Magnetic moments of K2Ag4Fe2O5 (P21/c)

The starting structure is that of K2Na4Co2O5 (P21/c), with Co replaced by Fe, and Na replaced by Ag.

VASP relaxed the atoms and the lattice in PBE+U, with PBE PAW potentials (O, K_sv, Fe_pv, Ag), a 520 eV cutoff, Gaussian smearing of 0.05 eV, U = 5.3 eV on Fe d and 4×3×2 k-points along the computed cell's own vectors. r2SCAN was run once at that geometry, with no U, from the same starting spins. The spins are collinear and spin–orbit coupling is left out, so no moment has an orbital part. An atom's moment is the part within a sphere round it, so the atoms' moments needn't add up to the cell's. In a test, such moments on V to Ni lay typically 0.2 to 0.4 μB from measured ordered moments. In a test, a search of spin orders like the one below ended with antiparallel spins for three in four known antiferromagnets, and with parallel ones for seven in eight ferromagnets.

Computing times, on virtual CPUs of a shared server
Method | k-points | Work | Runs | Total CPU time
PBE+U (VASP) | 4×3×2 | 1 cell of 26 atoms, relaxed | 9 | 10 h
r2SCAN (VASP) | 4×3×2 | 1 cell of 26 atoms, fixed geometry | 1 | 2.1 h
A total includes any relaxation, mostly from another method's geometry, and further runs for band edges, spin states, other properties or references, whose cells and meshes can differ.

The PBE+U formation energy is against the pure elements, each relaxed by the same method but with no U on Fe. It includes the fitted corrections of Wang et al. (2021) that the Materials Project uses: −0.687 eV for each O and −2.256 eV for each Fe. In a test on known compounds, such values lay typically 0.05 eV per atom from measured enthalpies, and over 0.18 in one case of ten. It doesn't show whether the crystal is stable against other compounds.

The crystal is monoclinic (P21/c). Its 26-atom cell in fractional coordinates:
a, b, c = 6.726, 6.962, 11.877 Å; α, β, γ = 90°, 121.4°, 90°
O 0.5857 0.1856 0.371
O 0.0476 0.8647 0.311
O 0.5857 0.3144 0.871
O 0.0476 0.6353 0.811
O 0.4143 0.8144 0.629
O 0.9524 0.1353 0.689
O 0.4143 0.6856 0.129
O 0.9524 0.3647 0.189
O 0 0.5 0.5
O 0 0 0
K 0.7289 0.756 0.5651
K 0.7289 0.744 0.0651
K 0.2711 0.244 0.4349
K 0.2711 0.256 0.9349
Fe 0.8655 0.2793 0.5329
Fe 0.1345 0.7207 0.4671
Fe 0.8655 0.2207 0.0329
Fe 0.1345 0.7793 0.9671
Ag 0.3121 0.5726 0.7445
Ag 0.3121 0.9274 0.2445
Ag 0.6879 0.4274 0.2555
Ag 0.6879 0.0726 0.7555
Ag 0.7929 0.0164 0.3255
Ag 0.7929 0.4836 0.8255
Ag 0.2071 0.9836 0.6745
Ag 0.2071 0.5164 0.1745

Spin moments in μB, in the same order of atoms:
PBE+U: 0.06 −0.06 0.06 −0.06 −0.06 0.06 −0.06 0.06 0.00 0.00 0.00 0.00 0.00 0.00 3.68 −3.68 3.68 −3.68 0.00 0.00 0.00 0.00 0.00 0.00 0.00 0.00
r2SCAN: 0.12 −0.13 0.12 −0.13 −0.12 0.13 −0.12 0.13 0.00 0.00 0.00 0.00 0.00 0.00 3.53 −3.53 3.53 −3.53 0.00 0.00 0.00 0.00 0.00 0.00 0.00 0.00

Property | Method and value
Net spin moment of the 26-atom cell | PBE+U gives 0.00 μB, r2SCAN gives 0.00 μB
Formation energy | PBE+U gives −0.888 eV/atom
Volume | PBE+U gives 18.26 Å³ per atom

In PBE+U the state given has antiparallel spins that cancel, and a gap at the computed k-points. Its spins started with sizes of 5 μB on Fe. The crystal was first relaxed from a start with parallel spins, and two other patterns of signs were then tried at that geometry. The lower lay 22 meV per atom of Fe below the first state, so it was relaxed in its turn and is the one given. The first had parallel spins, with a net moment of 16.00 μB for this cell. An order that wasn't tried may lie lower. The relaxation kept the symmetry of the atoms and their starting spins. Any distortions of under 0.02 Å were then averaged out.